Relaxed structures: SnGeO3

In SnGeO3, every O atom was replaced by S, Se or Te. Each began in the structure of SnGeO3, and the atoms and the lattice relaxed within its symmetry.

SnGeO3 (R-3), relaxed in rVV10 (our DFT code):
{"group": "R-3", "cell": {"a": 5.051, "c": 20.771}, "sites": [["Ge", "6c", 0, 0, 0.3333], ["O", "18f", 0.0005, 0.3668, 0.0514], ["Sn", "6c", 0, 0, 0.1069]]}

SnGeO3 (R-3), relaxed in LDA (CP2K):
{"group": "R-3", "cell": {"a": 4.902, "c": 20.45}, "sites": [["Ge", "6c", 0, 0, 0.3332], ["O", "18f", 0.0005, 0.6342, 0.0506], ["Sn", "6c", 0, 0, 0.1064]]}

SnGeS3 (R-3), relaxed in r2SCAN+rVV10 (our DFT code) (doubtful: it relaxed to a cell whose proportions differ from the given one's by over 8%):
{"group": "R-3", "cell": {"a": 6.193, "c": 21.376}, "sites": [["Ge", "6c", 0, 0, 0.3321], ["S", "18f", 0.0029, 0.625, 0.0656], ["Sn", "6c", 0, 0, 0.1215]]}

SnGeS3 (R-3), relaxed in LDA (CP2K):
{"group": "R-3", "cell": {"a": 6.243, "c": 18.71}, "sites": [["Ge", "6c", 0, 0, 0.3283], ["S", "18f", 0.0079, 0.3936, 0.077], ["Sn", "6c", 0, 0, 0.1339]]}

SnGeSe3 (R-3), relaxed in rVV10 (our DFT code):
{"group": "R-3", "cell": {"a": 6.866, "c": 19.718}, "sites": [["Ge", "6c", 0, 0, 0.3248], ["Se", "18f", 0.0038, 0.627, 0.0872], ["Sn", "6c", 0, 0, 0.1418]]}

SnGeTe3 (R-3), relaxed in rVV10 (our DFT code) (doubtful):
{"group": "R-3", "cell": {"a": 7.271, "c": 21.553}, "sites": [["Ge", "6c", 0, 0, 0.3291], ["Sn", "6c", 0, 0, 0.066], ["Te", "18f", 0.0009, 0.3791, 0.0932]]}

SnGeTe3 (R-3), relaxed in r2SCAN+rVV10 (our DFT code):
{"group": "R-3", "cell": {"a": 7.112, "c": 21.465}, "sites": [["Ge", "6c", 0, 0, 0.3313], ["Sn", "6c", 0, 0, 0.0646], ["Te", "18f", 0.0011, 0.6207, 0.9098]]}
